Relaxed structures: BeAl2CSi

In BeAl2CSi at 3 GPa, every Be atom was replaced by Zn or Cd. Each began in the structure of BeAl2CSi, and the atoms and the lattice relaxed at 3 GPa within its symmetry.

BeAl2CSi (P3m1), at 3 GPa, relaxed in LDA (GPAW):
{"group": "P3m1", "cell": {"a": 3.51, "c": 6.453}, "sites": [["Al", "1a", 0, 0, 0.3616], ["Al", "1c", "2/3", "1/3", 0.7031], ["Be", "1b", "1/3", "2/3", 0.1636], ["C", "1a", 0, 0, 0.6577], ["Si", "1c", "2/3", "1/3", 0.114]]}

BeAl2CSi (P3m1), at 3 GPa, relaxed in LAK (VASP):
{"group": "P3m1", "cell": {"a": 3.559, "c": 6.508}, "sites": [["Al", "1a", 0, 0, 0.3605], ["Al", "1c", "2/3", "1/3", 0.7022], ["Be", "1b", "1/3", "2/3", 0.1607], ["C", "1a", 0, 0, 0.6549], ["Si", "1c", "2/3", "1/3", 0.1217]]}

ZnAl2CSi (P3m1), at 3 GPa, relaxed in r2SCAN (VASP):
{"group": "P3m1", "cell": {"a": 3.724, "c": 6.578}, "sites": [["Al", "1a", 0, 0, 0.3656], ["Al", "1c", "2/3", "1/3", 0.7021], ["C", "1a", 0, 0, 0.6569], ["Si", "1c", "2/3", "1/3", 0.0988], ["Zn", "1b", "1/3", "2/3", 0.1766]]}

ZnAl2CSi (P3m1), at 3 GPa, relaxed in PBE (Quantum ESPRESSO):
{"group": "P3m1", "cell": {"a": 3.704, "c": 6.752}, "sites": [["Al", "1a", 0, 0, 0.3723], ["Al", "1c", "2/3", "1/3", 0.6984], ["C", "1a", 0, 0, 0.6588], ["Si", "1c", "2/3", "1/3", 0.0852], ["Zn", "1b", "1/3", "2/3", 0.1853]]}

ZnAl2CSi (P3m1), at 3 GPa, relaxed in LDA (GPAW):
{"group": "P3m1", "cell": {"a": 3.636, "c": 6.681}, "sites": [["Al", "1a", 0, 0, 0.3722], ["Al", "1c", "2/3", "1/3", 0.6978], ["C", "1a", 0, 0, 0.6592], ["Si", "1c", "2/3", "1/3", 0.0835], ["Zn", "1b", "1/3", "2/3", 0.1873]]}

ZnAl2CSi (P3m1), at 3 GPa, relaxed in LAK (VASP):
{"group": "P3m1", "cell": {"a": 3.797, "c": 6.472}, "sites": [["Al", "1a", 0, 0, 0.3623], ["Al", "1c", "2/3", "1/3", 0.7053], ["C", "1a", 0, 0, 0.6579], ["Si", "1c", "2/3", "1/3", 0.113], ["Zn", "1b", "1/3", "2/3", 0.1615]]}

CdAl2CSi (P3m1), at 3 GPa, relaxed in r2SCAN (VASP):
{"group": "P3m1", "cell": {"a": 3.249, "c": 9.164}, "sites": [["Al", "1a", 0, 0, 0.4474], ["Al", "1c", "2/3", "1/3", 0.7], ["C", "1a", 0, 0, 0.6519], ["Cd", "1b", "1/3", "2/3", 0.2144], ["Si", "1c", "2/3", "1/3", 0.9864]]}

CdAl2CSi (P3m1), at 3 GPa, relaxed in PBE (Quantum ESPRESSO):
{"group": "P3m1", "cell": {"a": 3.264, "c": 9.215}, "sites": [["Al", "1a", 0, 0, 0.4475], ["Al", "1c", "2/3", "1/3", 0.7004], ["C", "1a", 0, 0, 0.6525], ["Cd", "1b", "1/3", "2/3", 0.214], ["Si", "1c", "2/3", "1/3", 0.9856]]}

CdAl2CSi (P3m1), at 3 GPa, relaxed in LDA (GPAW):
{"group": "P3m1", "cell": {"a": 3.213, "c": 9.017}, "sites": [["Al", "1a", 0, 0, 0.4436], ["Al", "1c", "2/3", "1/3", 0.7019], ["C", "1a", 0, 0, 0.6508], ["Cd", "1b", "1/3", "2/3", 0.2147], ["Si", "1c", "2/3", "1/3", 0.989]]}

CdAl2CSi (P3m1), at 3 GPa, relaxed in LAK (VASP):
{"group": "P3m1", "cell": {"a": 3.267, "c": 9.265}, "sites": [["Al", "1a", 0, 0, 0.4513], ["Al", "1c", "2/3", "1/3", 0.6998], ["C", "1a", 0, 0, 0.6538], ["Cd", "1b", "1/3", "2/3", 0.2118], ["Si", "1c", "2/3", "1/3", 0.9833]]}
